Relaxed structures: Na5NpO6

Biaxial strain was applied to Na5NpO6 in the (100) plane. Positive strain is tensile. The atoms and the rest of the lattice relaxed, so that the only stress is the imposed one.

Na5NpO6 (C2/m), relaxed in r2SCAN:
{"group": "C2/m", "cell": {"a": 5.783, "b": 9.94, "c": 5.712, "beta": 110.32}, "sites": [["Na", "2d", 0, 0.5, 0.5], ["Na", "4g", 0, 0.3333, 0], ["Na", "4h", 0, 0.1762, 0.5], ["Np", "2a", 0, 0, 0], ["O", "4i", 0.2113, 0, 0.788], ["O", "8j", 0.2186, 0.1448, 0.2238]]}

Na5NpO6 (C2/m), relaxed in PBEsol+D3(BJ)+SOC:
{"group": "C2/m", "cell": {"a": 5.694, "b": 9.792, "c": 5.611, "beta": 110.16}, "sites": [["Na", "2d", 0, 0.5, 0.5], ["Na", "4g", 0, 0.3336, 0], ["Na", "4h", 0, 0.1781, 0.5], ["Np", "2a", 0, 0, 0], ["O", "4i", 0.2127, 0, 0.7844], ["O", "8j", 0.2198, 0.1457, 0.2245]]}

Na5NpO6 (C2/m), relaxed in r2SCAN+D3(BJ)+SOC:
{"group": "C2/m", "cell": {"a": 5.732, "b": 9.855, "c": 5.655, "beta": 110.2}, "sites": [["Na", "2d", 0, 0.5, 0.5], ["Na", "4g", 0, 0.3335, 0], ["Na", "4h", 0, 0.1777, 0.5], ["Np", "2a", 0, 0, 0], ["O", "4i", 0.212, 0, 0.7859], ["O", "8j", 0.2194, 0.1453, 0.2241]]}

Na5NpO6 (C2/m), +0.75% biaxial strain in the (100) plane, relaxed in r2SCAN:
{"group": "C2/m", "cell": {"a": 5.769, "b": 10.014, "c": 5.755, "beta": 110.53}, "sites": [["Na", "2d", 0, 0.5, 0.5], ["Na", "4g", 0, 0.3326, 0], ["Na", "4h", 0, 0.1749, 0.5], ["Np", "2a", 0, 0, 0], ["O", "4i", 0.2112, 0, 0.7895], ["O", "8j", 0.2187, 0.1441, 0.2233]]}

Na5NpO6 (C2/m), +0.75% biaxial strain in the (100) plane, relaxed in PBEsol:
{"group": "C2/m", "cell": {"a": 5.787, "b": 10.034, "c": 5.773, "beta": 110.67}, "sites": [["Na", "2d", 0, 0.5, 0.5], ["Na", "4g", 0, 0.3326, 0], ["Na", "4h", 0, 0.1733, 0.5], ["Np", "2a", 0, 0, 0], ["O", "4i", 0.2108, 0, 0.7909], ["O", "8j", 0.2176, 0.1435, 0.2228]]}

Na5NpO6 (C2/m), +0.75% biaxial strain in the (100) plane, relaxed in PBEsol+D3(BJ)+SOC:
{"group": "C2/m", "cell": {"a": 5.678, "b": 9.865, "c": 5.653, "beta": 110.38}, "sites": [["Na", "2d", 0, 0.5, 0.5], ["Na", "4g", 0, 0.3329, 0], ["Na", "4h", 0, 0.177, 0.5], ["Np", "2a", 0, 0, 0], ["O", "4i", 0.2128, 0, 0.7861], ["O", "8j", 0.2199, 0.1451, 0.2241]]}

Na5NpO6 (C2/m), +0.75% biaxial strain in the (100) plane, relaxed in r2SCAN+D3(BJ)+SOC:
{"group": "C2/m", "cell": {"a": 5.717, "b": 9.929, "c": 5.697, "beta": 110.42}, "sites": [["Na", "2d", 0, 0.5, 0.5], ["Na", "4g", 0, 0.3328, 0], ["Na", "4h", 0, 0.1765, 0.5], ["Np", "2a", 0, 0, 0], ["O", "4i", 0.212, 0, 0.7875], ["O", "8j", 0.2194, 0.1447, 0.2237]]}

Na5NpO6 (C2/m), +1.5% biaxial strain in the (100) plane, relaxed in r2SCAN:
{"group": "C2/m", "cell": {"a": 5.756, "b": 10.089, "c": 5.798, "beta": 110.74}, "sites": [["Na", "2d", 0, 0.5, 0.5], ["Na", "4g", 0, 0.3319, 0], ["Na", "4h", 0, 0.1736, 0.5], ["Np", "2a", 0, 0, 0], ["O", "4i", 0.2112, 0, 0.791], ["O", "8j", 0.2187, 0.1435, 0.2228]]}

Na5NpO6 (C2/m), +1.5% biaxial strain in the (100) plane, relaxed in PBEsol:
{"group": "C2/m", "cell": {"a": 5.775, "b": 10.109, "c": 5.816, "beta": 110.87}, "sites": [["Na", "2d", 0, 0.5, 0.5], ["Na", "4g", 0, 0.332, 0], ["Na", "4h", 0, 0.172, 0.5], ["Np", "2a", 0, 0, 0], ["O", "4i", 0.2107, 0, 0.7923], ["O", "8j", 0.2176, 0.1428, 0.2222]]}

Na5NpO6 (C2/m), +1.5% biaxial strain in the (100) plane, relaxed in PBEsol+D3(BJ)+SOC:
{"group": "C2/m", "cell": {"a": 5.662, "b": 9.939, "c": 5.695, "beta": 110.61}, "sites": [["Na", "2d", 0, 0.5, 0.5], ["Na", "4g", 0, 0.3321, 0], ["Na", "4h", 0, 0.1758, 0.5], ["Np", "2a", 0, 0, 0], ["O", "4i", 0.2128, 0, 0.7876], ["O", "8j", 0.22, 0.1445, 0.2237]]}

Na5NpO6 (C2/m), +1.5% biaxial strain in the (100) plane, relaxed in r2SCAN+D3(BJ)+SOC:
{"group": "C2/m", "cell": {"a": 5.702, "b": 10.003, "c": 5.739, "beta": 110.64}, "sites": [["Na", "2d", 0, 0.5, 0.5], ["Na", "4g", 0, 0.332, 0], ["Na", "4h", 0, 0.1753, 0.5], ["Np", "2a", 0, 0, 0], ["O", "4i", 0.212, 0, 0.7891], ["O", "8j", 0.2195, 0.1441, 0.2232]]}

Na5NpO6 (C2/m), +2.25% biaxial strain in the (100) plane, relaxed in r2SCAN:
{"group": "C2/m", "cell": {"a": 5.743, "b": 10.163, "c": 5.841, "beta": 110.95}, "sites": [["Na", "2d", 0, 0.5, 0.5], ["Na", "4g", 0, 0.3313, 0], ["Na", "4h", 0, 0.1723, 0.5], ["Np", "2a", 0, 0, 0], ["O", "4i", 0.2111, 0, 0.7924], ["O", "8j", 0.2188, 0.1428, 0.2222]]}

Na5NpO6 (C2/m), +2.25% biaxial strain in the (100) plane, relaxed in PBEsol:
{"group": "C2/m", "cell": {"a": 5.762, "b": 10.183, "c": 5.859, "beta": 111.07}, "sites": [["Na", "2d", 0, 0.5, 0.5], ["Na", "4g", 0, 0.3313, 0], ["Na", "4h", 0, 0.1705, 0.5], ["Np", "2a", 0, 0, 0], ["O", "4i", 0.2107, 0, 0.7937], ["O", "8j", 0.2177, 0.1421, 0.2216]]}

Na5NpO6 (C2/m), +2.25% biaxial strain in the (100) plane, relaxed in PBEsol+D3(BJ)+SOC:
{"group": "C2/m", "cell": {"a": 5.647, "b": 10.012, "c": 5.737, "beta": 110.83}, "sites": [["Na", "2d", 0, 0.5, 0.5], ["Na", "4g", 0, 0.3314, 0], ["Na", "4h", 0, 0.1746, 0.5], ["Np", "2a", 0, 0, 0], ["O", "4i", 0.2128, 0, 0.7892], ["O", "8j", 0.2202, 0.1438, 0.2233]]}

Na5NpO6 (C2/m), +2.25% biaxial strain in the (100) plane, relaxed in r2SCAN+D3(BJ)+SOC:
{"group": "C2/m", "cell": {"a": 5.688, "b": 10.077, "c": 5.782, "beta": 110.85}, "sites": [["Na", "2d", 0, 0.5, 0.5], ["Na", "4g", 0, 0.3313, 0], ["Na", "4h", 0, 0.1741, 0.5], ["Np", "2a", 0, 0, 0], ["O", "4i", 0.212, 0, 0.7905], ["O", "8j", 0.2197, 0.1434, 0.2227]]}

Na5NpO6 (C2/m), +2.25% biaxial strain in the (100) plane, other dimensions held, relaxed in r2SCAN:
{"group": "C2/m", "cell": {"a": 5.799, "b": 10.163, "c": 5.841, "beta": 110.75}, "sites": [["Na", "2d", 0, 0.5, 0.5], ["Na", "4g", 0, 0.3318, 0], ["Na", "4h", 0, 0.1717, 0.5], ["Np", "2a", 0, 0, 0], ["O", "4i", 0.2105, 0, 0.7927], ["O", "8j", 0.2172, 0.1425, 0.2218]]}

Na5NpO6 (C2/m), +2.25% biaxial strain in the (100) plane, other dimensions held, relaxed in PBEsol:
{"group": "C2/m", "cell": {"a": 5.817, "b": 10.183, "c": 5.859, "beta": 110.88}, "sites": [["Na", "2d", 0, 0.5, 0.5], ["Na", "4g", 0, 0.3319, 0], ["Na", "4h", 0, 0.1698, 0.5], ["Np", "2a", 0, 0, 0], ["O", "4i", 0.2101, 0, 0.794], ["O", "8j", 0.2161, 0.1418, 0.2212]]}

Na5NpO6 (C2/m), +2.25% biaxial strain in the (100) plane, other dimensions held, relaxed in PBEsol+D3(BJ)+SOC:
{"group": "C2/m", "cell": {"a": 5.71, "b": 10.012, "c": 5.737, "beta": 110.58}, "sites": [["Na", "2d", 0, 0.5, 0.5], ["Na", "4g", 0, 0.3321, 0], ["Na", "4h", 0, 0.1742, 0.5], ["Np", "2a", 0, 0, 0], ["O", "4i", 0.212, 0, 0.7895], ["O", "8j", 0.2185, 0.1435, 0.2227]]}

Na5NpO6 (C2/m), +2.25% biaxial strain in the (100) plane, other dimensions held, relaxed in r2SCAN+D3(BJ)+SOC:
{"group": "C2/m", "cell": {"a": 5.747, "b": 10.077, "c": 5.782, "beta": 110.62}, "sites": [["Na", "2d", 0, 0.5, 0.5], ["Na", "4g", 0, 0.332, 0], ["Na", "4h", 0, 0.1736, 0.5], ["Np", "2a", 0, 0, 0], ["O", "4i", 0.2112, 0, 0.7909], ["O", "8j", 0.218, 0.1431, 0.2222]]}
